Relaxed structures: Cu5Al

In Cu5Al, a fraction x of the Cu atoms was replaced by Ag. Every composition used one cell of 6 atoms with 5 of these sites, and the atoms and the lattice relaxed.

Ag5Al (P2/m), relaxed in PBE (Quantum ESPRESSO):
{"group": "P2/m", "cell": {"a": 5.02, "b": 2.943, "c": 7.086, "beta": 91.36}, "sites": [["Ag", "1f", 0, 0.5, 0.5], ["Ag", "2m", 0.1688, 0, 0.8373], ["Ag", "2n", 0.3398, 0.5, 0.1794], ["Al", "1g", 0.5, 0, 0.5]]}
